Relaxed structures: SiTe2

In SiTe2, one Si atom in 9 was replaced by Ni or Cd. All runs used one cell of 27 atoms, in which the atoms and the lattice relaxed.

SiTe2 (P-3m1), relaxed in vdW-DF3-opt1 (Quantum ESPRESSO):
{"group": "P-3m1", "cell": {"a": 3.775, "c": 6.636}, "sites": [["Si", "1a", 0, 0, 0], ["Te", "2d", "1/3", "2/3", 0.7538]]}

SiTe2 (P-3m1), relaxed in r2SCAN+rVV10+SOC (our DFT code):
{"group": "P-3m1", "cell": {"a": 3.791, "c": 6.725}, "sites": [["Si", "1a", 0, 0, 0], ["Te", "2d", "1/3", "2/3", 0.7606]]}

SiTe2 (P-3m1), relaxed in LDA (CP2K):
{"group": "P-3m1", "cell": {"a": 3.745, "c": 6.583}, "sites": [["Si", "1a", 0, 0, 0], ["Te", "2d", "1/3", "2/3", 0.7542]]}

Ni substituting for Si in SiTe2 (P-3m1), 1 in 9, relaxed in r2SCAN+rVV10 (our DFT code) (doubtful):
{"group": "R-3m", "cell": {"a": 11.286, "c": 20.176}, "sites": [["Ni", "3a", 0, 0, 0], ["Si", "6c", 0, 0, 0.3292], ["Si", "18f", 0, 0.3331, 0], ["Te", "18h", 0.1073, 0.2146, 0.9234], ["Te", "18h", 0.109, 0.5545, 0.9187], ["Te", "18h", 0.1099, 0.2199, 0.5877]]}

Ni substituting for Si in SiTe2 (P-3m1), 1 in 9, relaxed in rVV10 (our DFT code):
{"group": "R-3m", "cell": {"a": 11.488, "c": 19.892}, "sites": [["Ni", "3a", 0, 0, 0], ["Si", "6c", 0, 0, 0.3262], ["Si", "18f", 0, 0.3332, 0], ["Te", "18h", 0.1071, 0.2142, 0.9205], ["Te", "18h", 0.1071, 0.5535, 0.9143], ["Te", "18h", 0.1091, 0.2181, 0.5852]]}

Ni substituting for Si in SiTe2 (P-3m1), 1 in 9, relaxed in vdW-DF3-opt1 (Quantum ESPRESSO):
{"group": "R-3m", "cell": {"a": 11.273, "c": 19.694}, "sites": [["Ni", "3a", 0, 0, 0], ["Si", "6c", 0, 0, 0.3269], ["Si", "18f", 0, 0.3334, 0], ["Te", "18h", 0.1065, 0.2131, 0.921], ["Te", "18h", 0.1074, 0.5537, 0.9146], ["Te", "18h", 0.1091, 0.2181, 0.5852]]}

Ni substituting for Si in SiTe2 (P-3m1), 1 in 9, relaxed in r2SCAN+rVV10+SOC (our DFT code):
{"group": "R-3m", "cell": {"a": 11.32, "c": 20.049}, "sites": [["Ni", "3a", 0, 0, 0], ["Si", "6c", 0, 0, 0.3302], ["Si", "18f", 0, 0.3329, 0], ["Te", "18h", 0.1072, 0.2145, 0.923], ["Te", "18h", 0.1094, 0.5547, 0.9184], ["Te", "18h", 0.1102, 0.2204, 0.5869]]}

Ni substituting for Si in SiTe2 (P-3m1), 1 in 9, relaxed in LDA (CP2K):
{"group": "R-3m", "cell": {"a": 11.191, "c": 19.523}, "sites": [["Ni", "3a", 0, 0, 0], ["Si", "6c", 0, 0, 0.3274], ["Si", "18f", 0, 0.3334, 0], ["Te", "18h", 0.1069, 0.2139, 0.9209], ["Te", "18h", 0.1078, 0.5539, 0.9149], ["Te", "18h", 0.1093, 0.2186, 0.5851]]}

Cd substituting for Si in SiTe2 (P-3m1), 1 in 9, relaxed in r2SCAN+rVV10 (our DFT code) (doubtful):
{"group": "R-3m", "cell": {"a": 11.384, "c": 20.456}, "sites": [["Cd", "3a", 0, 0, 0], ["Si", "6c", 0, 0, 0.3324], ["Si", "18f", 0, 0.3327, 0], ["Te", "18h", 0.0947, 0.5474, 0.5844], ["Te", "18h", 0.1084, 0.5542, 0.9214], ["Te", "18h", 0.1106, 0.2213, 0.588]]}

Cd substituting for Si in SiTe2 (P-3m1), 1 in 9, relaxed in rVV10 (our DFT code):
{"group": "R-3m", "cell": {"a": 11.584, "c": 20.15}, "sites": [["Cd", "3a", 0, 0, 0], ["Si", "6c", 0, 0, 0.3292], ["Si", "18f", 0, 0.3331, 0], ["Te", "18h", 0.0965, 0.5483, 0.5811], ["Te", "18h", 0.1064, 0.5532, 0.9168], ["Te", "18h", 0.1097, 0.2194, 0.5858]]}

Cd substituting for Si in SiTe2 (P-3m1), 1 in 9, relaxed in vdW-DF3-opt1 (Quantum ESPRESSO):
{"group": "R-3m", "cell": {"a": 11.365, "c": 19.972}, "sites": [["Cd", "3a", 0, 0, 0], ["Si", "6c", 0, 0, 0.3299], ["Si", "18f", 0, 0.3329, 0], ["Te", "18h", 0.0971, 0.5485, 0.5815], ["Te", "18h", 0.1068, 0.5534, 0.9174], ["Te", "18h", 0.1099, 0.2198, 0.5859]]}

Cd substituting for Si in SiTe2 (P-3m1), 1 in 9, relaxed in r2SCAN+rVV10+SOC (our DFT code):
{"group": "R-3m", "cell": {"a": 11.414, "c": 20.334}, "sites": [["Cd", "3a", 0, 0, 0], ["Si", "6c", 0, 0, 0.3324], ["Si", "18f", 0, 0.3325, 0], ["Te", "18h", 0.0953, 0.5476, 0.584], ["Te", "18h", 0.1084, 0.5542, 0.9209], ["Te", "18h", 0.1107, 0.2213, 0.5875]]}

Cd substituting for Si in SiTe2 (P-3m1), 1 in 9, relaxed in LDA (CP2K):
{"group": "R-3m", "cell": {"a": 11.282, "c": 19.789}, "sites": [["Cd", "3a", 0, 0, 0], ["Si", "6c", 0, 0, 0.3299], ["Si", "18f", 0, 0.333, 0], ["Te", "18h", 0.097, 0.5485, 0.5815], ["Te", "18h", 0.1071, 0.5535, 0.9174], ["Te", "18h", 0.1099, 0.2198, 0.5859]]}
